Computed properties of CsCaYTe3 (Cmcm)

The starting structure is that of CsLaZnTe3 (Cmcm), with La replaced by Y and Zn replaced by Ca.

Method
PBE: plane-wave DFT (Quantum ESPRESSO), gave the structure
r2SCANh: hybrid DFT (VASP), at the PBE geometry
MACE-MPA-0: machine-learned potential, relaxed for itself

Computing times, on virtual CPUs of a shared server
Method | k-points | One run
PBE (Quantum ESPRESSO) | 5×5×2 | 2.6 min on 8 CPUs
revTPSS (VASP) | 5×5×2 | not given
r2SCANh (VASP) | 3×3×1 | not given
MACE-MPA-0 | n/a | under 1 s on 1 CPU
One run is the wall time to compute the 12-atom cell from scratch, at fixed geometry with those k-points, plus any analysis of its bands, orbitals and charges, which differs between methods.

The r2SCANh k-mesh misses a band edge, which was reached by a step of 0.28 eV along the PBE bands. Spin-orbit coupling is left out of the properties listed below, though the crystal holds Te.

Structure
data_CsCaYTe3
_symmetry_space_group_name_H-M 'Cmcm'
_symmetry_Int_Tables_number 63
_cell_length_a 4.753
_cell_length_b 17.378
_cell_length_c 12.252
_cell_angle_alpha 90
_cell_angle_beta 90
_cell_angle_gamma 90
loop_
_atom_site_label
_atom_site_fract_x
_atom_site_fract_y
_atom_site_fract_z
Ca1 0 0.5389 0.25
Y1 0 0 0
Te1 0 0.0634 0.75
Te2 0 0.6184 0.0349
Cs1 0 0.2596 0.25

Y has 6 Te at 3.17 to 3.26 Å.

Stability
At 0 K, MACE-MPA-0 finds no imaginary vibration in a supercell of 48 atoms.

Properties
Method | Band gap (eV) | Formation energy (eV/atom) | Volume per atom (Å³) | Bulk modulus (GPa)
PBE | 1.46 | −1.352 | 42.17 | n/a
r2SCANh | 2.37 | n/a | n/a | n/a
MACE-MPA-0 | n/a | −1.366 | 41.56 | 16

In PBE the gap is indirect; the valence edge is mainly Te p; the conduction edge is mainly Y d.